Relaxed structures: GeSb2Se2Te2

One point defect at a time was put into GeSb2Se2Te2: Se vacancy (next to 3 Ge and 3 Sb); Sb vacancy (next to 3 Se and 3 Te); Sb vacancy (next to 6 Se). The perfect cell has 28 atoms. Its lattice was held, and the atoms relaxed.

A neutral Se vacancy (next to 3 Ge and 3 Sb) in GeSb2Se2Te2 (R3m), 28-atom cell, relaxed in rev-vdW-DF2 (VASP):
{"group": "R3m", "cell": {"a": 8.32, "c": 39.965}, "sites": [["Ge", "3a", 0, 0, 0.5755], ["Ge", "9b", 0.1671, 0.3342, 0.9093], ["Sb", "3a", 0, 0, 0.4209], ["Sb", "3a", 0, 0, 0.9954], ["Sb", "9b", 0.0038, 0.5019, 0.422], ["Sb", "9b", 0.0211, 0.5106, 0.9972], ["Se", "3a", 0, 0, 0.706], ["Se", "9b", 0.0015, 0.5007, 0.2934], ["Se", "9b", 0.1684, 0.3369, 0.0418], ["Te", "3a", 0, 0, 0.1323], ["Te", "3a", 0, 0, 0.8731], ["Te", "9b", 0.002, 0.501, 0.1328], ["Te", "9b", 0.1672, 0.3343, 0.205]]}

A neutral Sb vacancy (next to 3 Se and 3 Te) in GeSb2Se2Te2 (R3m), 28-atom cell, relaxed in rev-vdW-DF2 (VASP):
{"group": "R3m", "cell": {"a": 8.32, "c": 39.965}, "sites": [["Ge", "3a", 0, 0, 0.0779], ["Ge", "9b", 0.0049, 0.5025, 0.0726], ["Sb", "3a", 0, 0, 0.5023], ["Sb", "9b", 0.006, 0.503, 0.9259], ["Sb", "9b", 0.1673, 0.3345, 0.831], ["Se", "3a", 0, 0, 0.2092], ["Se", "3a", 0, 0, 0.791], ["Se", "9b", 0.0075, 0.5037, 0.2078], ["Se", "9b", 0.0091, 0.5045, 0.7911], ["Te", "3a", 0, 0, 0.367], ["Te", "3a", 0, 0, 0.6355], ["Te", "9b", 0.0192, 0.5096, 0.6323], ["Te", "9b", 0.1672, 0.3345, 0.7041]]}

A neutral Sb vacancy (next to 6 Se) in GeSb2Se2Te2 (R3m), 28-atom cell, relaxed in rev-vdW-DF2 (VASP):
{"group": "R3m", "cell": {"a": 8.32, "c": 39.965}, "sites": [["Ge", "3a", 0, 0, 0.5835], ["Ge", "9b", 0.1671, 0.3343, 0.9084], ["Sb", "3a", 0, 0, 0.4156], ["Sb", "9b", 0.1677, 0.3354, 0.7556], ["Sb", "9b", 0.1682, 0.3363, 0.3306], ["Se", "3a", 0, 0, 0.2917], ["Se", "3a", 0, 0, 0.7091], ["Se", "9b", 0.0007, 0.5004, 0.7076], ["Se", "9b", 0.0164, 0.5082, 0.2914], ["Te", "3a", 0, 0, 0.1345], ["Te", "3a", 0, 0, 0.8715], ["Te", "9b", 0.0054, 0.5027, 0.1317], ["Te", "9b", 0.1689, 0.3379, 0.2068]]}
